Relaxed structures: CPb3

A uniaxial stress strained CPb3 along [100]. Positive strain is tensile. The atoms and the rest of the lattice relaxed, so that the only stress is the imposed one.

CPb3 (Pm), relaxed in PBEsol:
{"group": "Pm", "cell": {"a": 7.96, "b": 3.551, "c": 12.093, "beta": 92.65}, "sites": [["C", "1a", 0.7076, 0, 0.6151], ["C", "1b", 0.1077, 0.5, 0.877], ["C", "1b", 0.9606, 0.5, 0.8284], ["Pb", "1a", 0.322, 0, 0.8973], ["Pb", "1a", 0.3303, 0, 0.1637], ["Pb", "1a", 0.7536, 0, 0.8034], ["Pb", "1a", 0.9197, 0, 0.2235], ["Pb", "1a", 0.9253, 0, 0.4992], ["Pb", "1b", 0.1753, 0.5, 0.6584], ["Pb", "1b", 0.5378, 0.5, 0.57], ["Pb", "1b", 0.6028, 0.5, 0.3137], ["Pb", "1b", 0.6573, 0.5, 0.0503]]}

CPb3 (Pm), -1.2% uniaxial strain along [100], relaxed in PBEsol:
{"group": "Pm", "cell": {"a": 7.865, "b": 3.554, "c": 12.177, "beta": 92.89}, "sites": [["C", "1a", 0.7056, 0, 0.613], ["C", "1b", 0.1034, 0.5, 0.8795], ["C", "1b", 0.9563, 0.5, 0.8283], ["Pb", "1a", 0.3209, 0, 0.8989], ["Pb", "1a", 0.3346, 0, 0.1628], ["Pb", "1a", 0.7472, 0, 0.8004], ["Pb", "1a", 0.9249, 0, 0.2249], ["Pb", "1a", 0.9279, 0, 0.5], ["Pb", "1b", 0.1745, 0.5, 0.6616], ["Pb", "1b", 0.5345, 0.5, 0.5669], ["Pb", "1b", 0.6056, 0.5, 0.3131], ["Pb", "1b", 0.6645, 0.5, 0.0505]]}

CPb3 (Pm), -2.4% uniaxial strain along [100], relaxed in PBEsol:
{"group": "Pm", "cell": {"a": 7.769, "b": 3.557, "c": 12.269, "beta": 93.17}, "sites": [["C", "1a", 0.703, 0, 0.6108], ["C", "1b", 0.0991, 0.5, 0.8822], ["C", "1b", 0.9527, 0.5, 0.8278], ["Pb", "1a", 0.3197, 0, 0.9009], ["Pb", "1a", 0.3391, 0, 0.1619], ["Pb", "1a", 0.741, 0, 0.7972], ["Pb", "1a", 0.9301, 0, 0.501], ["Pb", "1a", 0.9304, 0, 0.2263], ["Pb", "1b", 0.1734, 0.5, 0.6649], ["Pb", "1b", 0.5305, 0.5, 0.5636], ["Pb", "1b", 0.6085, 0.5, 0.3126], ["Pb", "1b", 0.6724, 0.5, 0.0506]]}

CPb3 (Pm), -3.6% uniaxial strain along [100], relaxed in PBEsol:
{"group": "Pm", "cell": {"a": 7.671, "b": 3.558, "c": 12.368, "beta": 93.45}, "sites": [["C", "1a", 0.6987, 0, 0.6086], ["C", "1b", 0.093, 0.5, 0.885], ["C", "1b", 0.9482, 0.5, 0.8269], ["Pb", "1a", 0.3171, 0, 0.9035], ["Pb", "1a", 0.3465, 0, 0.1611], ["Pb", "1a", 0.7333, 0, 0.7936], ["Pb", "1a", 0.9313, 0, 0.5024], ["Pb", "1a", 0.9384, 0, 0.2277], ["Pb", "1b", 0.1715, 0.5, 0.6686], ["Pb", "1b", 0.5248, 0.5, 0.5597], ["Pb", "1b", 0.6144, 0.5, 0.3123], ["Pb", "1b", 0.6828, 0.5, 0.0506]]}

CPb3 (Pm), -3.6% uniaxial strain along [100], other dimensions held, relaxed in PBEsol:
{"group": "Pm", "cell": {"a": 7.674, "b": 3.55, "c": 12.092, "beta": 92.6}, "sites": [["C", "1a", 0.7035, 0, 0.6065], ["C", "1b", 0.0891, 0.5, 0.8915], ["C", "1b", 0.9462, 0.5, 0.8315], ["Pb", "1a", 0.3129, 0, 0.9047], ["Pb", "1a", 0.3463, 0, 0.167], ["Pb", "1a", 0.7339, 0, 0.795], ["Pb", "1a", 0.9371, 0, 0.4964], ["Pb", "1a", 0.9388, 0, 0.2193], ["Pb", "1b", 0.1701, 0.5, 0.667], ["Pb", "1b", 0.5275, 0.5, 0.5617], ["Pb", "1b", 0.6192, 0.5, 0.3131], ["Pb", "1b", 0.6754, 0.5, 0.0463]]}
